Relaxed structures: K3Sb

Hydrostatic pressure was applied to K3Sb. The atoms and the lattice relaxed at each pressure.

K3Sb (P63/mmc), relaxed in vdW-DF-cx (SIESTA):
{"group": "P6_3/mmc", "cell": {"a": 6.051, "c": 10.667}, "sites": [["K", "2b", 0, 0, 0.25], ["K", "4f", "1/3", "2/3", 0.5818], ["Sb", "2c", "1/3", "2/3", 0.25]]}

K3Sb (P63/mmc), at 1.5 GPa, relaxed in r2SCAN (VASP):
{"group": "P6_3/mmc", "cell": {"a": 5.902, "c": 10.401}, "sites": [["K", "2b", 0, 0, 0.25], ["K", "4f", "1/3", "2/3", 0.5844], ["Sb", "2c", "1/3", "2/3", 0.25]]}

K3Sb (P63/mmc), at 1.5 GPa, relaxed in vdW-DF-cx (SIESTA):
{"group": "P6_3/mmc", "cell": {"a": 5.877, "c": 10.317}, "sites": [["K", "2b", 0, 0, 0.25], ["K", "4f", "1/3", "2/3", 0.5836], ["Sb", "2c", "1/3", "2/3", 0.25]]}

K3Sb (P63/mmc), at 3 GPa, relaxed in r2SCAN (VASP):
{"group": "P6_3/mmc", "cell": {"a": 5.779, "c": 10.132}, "sites": [["K", "2b", 0, 0, 0.25], ["K", "4f", "1/3", "2/3", 0.5856], ["Sb", "2c", "1/3", "2/3", 0.25]]}

K3Sb (P63/mmc), at 3 GPa, relaxed in vdW-DF-cx (SIESTA):
{"group": "P6_3/mmc", "cell": {"a": 5.749, "c": 10.059}, "sites": [["K", "2b", 0, 0, 0.25], ["K", "4f", "1/3", "2/3", 0.5848], ["Sb", "2c", "1/3", "2/3", 0.25]]}

K3Sb (P63/mmc), at 4.5 GPa, relaxed in r2SCAN (VASP):
{"group": "P6_3/mmc", "cell": {"a": 5.683, "c": 9.92}, "sites": [["K", "2b", 0, 0, 0.25], ["K", "4f", "1/3", "2/3", 0.5867], ["Sb", "2c", "1/3", "2/3", 0.25]]}

K3Sb (P63/mmc), at 4.5 GPa, relaxed in vdW-DF-cx (SIESTA):
{"group": "P6_3/mmc", "cell": {"a": 5.648, "c": 9.856}, "sites": [["K", "2b", 0, 0, 0.25], ["K", "4f", "1/3", "2/3", 0.5858], ["Sb", "2c", "1/3", "2/3", 0.25]]}
